Relaxed structures: MgCd4Se5

One point defect at a time was put into MgCd4Se5: Se vacancy (site 1 of 5); Se vacancy (site 3 of 5); Mg-on-Cd antisite (site 3 of 4). The perfect cell has 30 atoms. Its lattice was held, and the atoms relaxed.

MgCd4Se5 (Cm), relaxed in PBE (VASP):
{"group": "Cm", "cell": {"a": 7.55, "b": 4.359, "c": 17.94, "beta": 98.06}, "sites": [["Cd", "2a", 0.0012, 0, 0.0036], ["Cd", "2a", 0.1005, 0.5, 0.8012], ["Cd", "2a", 0.1994, 0, 0.5986], ["Cd", "2a", 0.2986, 0.5, 0.3955], ["Mg", "2a", 0.4004, 0, 0.2014], ["Se", "2a", 0.0499, 0.5, 0.6501], ["Se", "2a", 0.1493, 0, 0.4474], ["Se", "2a", 0.248, 0.5, 0.2442], ["Se", "2a", 0.3518, 0, 0.0554], ["Se", "2a", 0.451, 0.5, 0.8526]]}

A neutral Se vacancy (site 1 of 5) in MgCd4Se5 (Cm), 30-atom cell, relaxed in PBE (VASP):
29
Lattice="0 7.5496 0 6.5381 3.7748 0 -2.1794 -1.2583 -17.7622" pbc="T T T"
Cd -0.452 2.255 -17.696
Se 4.279 2.539 -15.3
Se 2.159 6.211 -15.3
Se -0.054 2.485 -15.099
Cd -0.065 5.083 -14.349
Cd 2.19 8.727 -14.349
Cd 4.26 4.976 -14.188
Se -0.007 5.042 -11.612
Se 2.184 8.797 -11.612
Se 4.364 5.036 -11.507
Cd 2.16 3.764 -10.663
Cd 0.028 7.538 -10.631
Cd 4.362 7.58 -10.631
Se 2.233 3.806 -7.941
Se 0.072 7.571 -7.914
Se 4.413 7.601 -7.914
Cd 0.057 2.549 -7.009
Cd 4.414 2.574 -6.969
Cd 2.257 6.311 -6.969
Se 0.115 2.583 -4.29
Se 4.458 2.614 -4.241
Se 2.313 6.329 -4.241
Mg 2.28 1.317 -3.46
Mg 0.102 5.091 -3.46
Mg 4.515 5.123 -3.508
Se 2.223 8.646 -0.904
Se 6.42 8.927 -0.904
Cd 6.079 4.27 -0.291
Cd 4.558 6.905 -0.291

A neutral Se vacancy (site 3 of 5) in MgCd4Se5 (Cm), 30-atom cell, relaxed in PBE (VASP):
29
Lattice="0 7.5496 0 6.5381 3.7748 0 -2.1794 -1.2583 -17.7622" pbc="T T T"
Se 0.108 2.529 -15.096
Se 4.424 2.604 -15.096
Se 2.231 6.321 -15.12
Cd 0.041 5.057 -14.177
Cd 4.434 5.14 -14.107
Cd 2.31 8.819 -14.107
Se 0.081 5.08 -11.475
Se 4.502 5.253 -11.386
Se 2.442 8.822 -11.386
Cd 2.323 3.865 -10.653
Cd 0.15 7.629 -10.653
Cd 4.601 7.69 -10.014
Se -0.124 0.079 -7.961
Se 2.186 3.627 -7.961
Cd -0.408 2.87 -7.342
Cd 4.461 9.536 -7.342
Cd 1.698 6.013 -6.935
Se -0.129 2.52 -4.565
Se 4.298 9.953 -4.565
Se 2.094 6.242 -4.339
Mg 2.079 1.277 -3.708
Mg 4.324 4.936 -3.708
Mg -0.128 4.959 -3.57
Se 2.16 1.262 -1.067
Se 4.352 5.014 -1.067
Se -0.008 5.028 -0.967
Cd 4.332 7.534 -0.072
Cd 2.196 3.757 -0.041
Cd 6.531 3.798 -0.041

A neutral Mg-on-Cd antisite (site 3 of 4) in MgCd4Se5 (Cm), 30-atom cell, relaxed in PBE (VASP):
30
Lattice="0 7.5496 0 6.5381 3.7748 0 -2.1794 -1.2583 -17.7622" pbc="T T T"
Se 0.008 2.513 -15.128
Se 4.36 2.525 -15.128
Se 2.173 6.288 -15.131
Cd -0.006 5.029 -14.204
Cd 4.359 5.042 -14.204
Cd 2.187 8.803 -14.204
Se -0.055 5.001 -11.514
Se 4.358 5.095 -11.514
Se 2.233 8.776 -11.514
Cd -0.001 0 -10.644
Cd 2.179 3.774 -10.644
Mg 4.358 7.549 -10.636
Se 0.001 0.001 -7.955
Se 2.18 3.775 -7.955
Se 4.359 7.55 -8.028
Cd -0.013 2.525 -7.046
Cd 2.193 6.299 -7.046
Cd 4.36 10.051 -7.046
Se -0.004 2.519 -4.354
Se 2.182 6.293 -4.354
Se 4.359 10.061 -4.354
Mg 2.177 1.259 -3.585
Mg 0.001 5.034 -3.581
Mg 4.358 5.03 -3.585
Se 2.178 1.259 -0.985
Se 0.001 5.033 -0.98
Se 4.358 5.032 -0.985
Cd 0 0.002 -0.052
Cd 2.181 3.774 -0.052
Cd 4.357 7.549 -0.056
